Computed properties of CdSnO3 (Cm)

The starting structure is that of Ga2O3 (C2/m), with Ga replaced by equal parts of Cd and Sn in one ordered arrangement.

Method
We optimised the atoms and lattice with plane-wave PBE, keeping the symmetry. We then ran the hybrid B3LYP on the result.

Computing times, on virtual CPUs of a shared Intel Xeon (Granite Rapids) server
Method | k-points | One run
PBE | 10×5×10 | 3.4 min on 2 CPUs
r2SCAN | 10×5×10 | 5.3 min on 1 CPU
B3LYP | 5×3×5 | 7.2 min on 2 CPUs
One run is the wall time to compute the 10-atom cell from scratch, at fixed geometry with those k-points, plus any analysis of its bands, orbitals and charges, which differs between methods.

A machine-learned potential finds that this structure, once disturbed, distorts and gains at least 168 meV per atom.

Structure
The crystal is monoclinic (Cm). Its primitive cell in fractional coordinates:
a, b, c = 3.339, 6.849, 6.979 Å; α, β, γ = 105.64°, 103.84°, 90°
O 0.491 0.2912 0.982
O 0.5075 0.7481 0.0151
O 0.1763 0.5943 0.3527
O 0.8217 0.4651 0.6434
O 0.8527 0.8606 0.7054
O 0.1785 0.0805 0.357
Cd 0.6459 0.295 0.2919
Cd 0.8924 0.198 0.7848
Sn 0.3367 0.6708 0.6735
Sn 0.0971 0.7964 0.1942

Properties
Method | Band gap (eV) | Formation energy (eV/atom) | Volume per atom (Å³)
PBE | 0.00 | −1.199 | 14.89
B3LYP | 0.43 | n/a | n/a

It has no band gap in PBE. The machine-learned potential SevenNet-0 has no result, as it relaxes the crystal to another structure.

Experiment
A sample of this composition has been made, with a cell that fits Pnma (quoted by Lebedev, 2009).